La3InO (P4/mmm)

This crystal was derived from La3GaO (P4/mmm) by replacing Ga by In.

r2SCAN: meta-GGA DFT (our DFT code), gave the structure
HSE06: hybrid DFT (our DFT code), relaxed for itself

Computing times, on virtual CPUs of a shared AMD EPYC server
Method | k-points | One run
r2SCAN (our DFT code) | 11×11×5 | 43 s on 1 CPU
r2SCAN (VASP) | 11×11×5 | not given
SCAN+rVV10 (VASP) | 11×11×5 | not given
LAK (VASP) | 11×11×5 | not given
HSE06 (our DFT code) | 9×9×4 | 84 s on 4 CPUs
One run is the wall time to compute the 5-atom cell from scratch, at fixed geometry with those k-points, plus any analysis of its bands, orbitals and charges, which differs between methods.

The plasma energy is the unscreened one, from the bands' slopes on the Fermi surface, which was sampled on a fine grid of its own, and not on the k-mesh. It is not the plasmon's energy, which is shifted by transitions between bands. Among metals that have been measured, Drude fits to optical data mostly come within 10% of such values for simple and noble metals. They are up to about 40% lower for transition metals and their compounds, and lower still for strongly correlated ones. The mean over directions is a root mean square. The product ρλ of resistivity and mean free path follows from the Fermi surface alone, which was sampled on a fine grid of its own, and not on the k-mesh. It assumes one mean free path λ for all electrons, and gives neither ρ nor λ by itself. The smaller it is, the less resistivity a thin film's or wire's surfaces add. As a guide to real films it is rough: among metals that have been measured, fits to resistivity against thickness match it for some, and are larger for most, at times tenfold. The mean over directions is a harmonic one, and can be far from the value in any one direction: here the values in the basal plane and along c differ by a factor of up to 1.9. HSE06 tends to make a metal's bands too wide and its moments too large, so a GGA is often nearer to measurement.

Tetragonal, P4/mmm (No. 123), with a = 3.683 Å, c = 9.609 Å
O 1c (1/2, 1/2, 0)
In 1b (0, 0, 1/2)
La 1a (0, 0, 0), 2h (1/2, 1/2, 0.261)

Property | Method and value
Formation energy (eV/atom) | r2SCAN gives −1.445, HSE06 gives −1.349
Volume per atom (Å³) | r2SCAN gives 26.07, HSE06 gives 26.16
Drude plasma energy (mean over directions), in eV | r2SCAN gives 4.15
Resistivity times mean free path, ρλ (mean over directions), in 10⁻¹⁶ Ω m² | r2SCAN gives 13.6

It has no band gap in r2SCAN, and the states at the Fermi level are mainly La d. It has none in HSE06 either. LAK in the program VASP disagrees on the volume per atom, giving 28.17 Å³. LDA in the program GPAW has no result, as it didn't converge within the allowed steps.

A sample of this composition has been made, with a cell that fits Pm-3m (quoted by Ram et al., 2014).

At 0 K, PBEsol in our DFT code finds no imaginary vibration in a supercell of 160 atoms.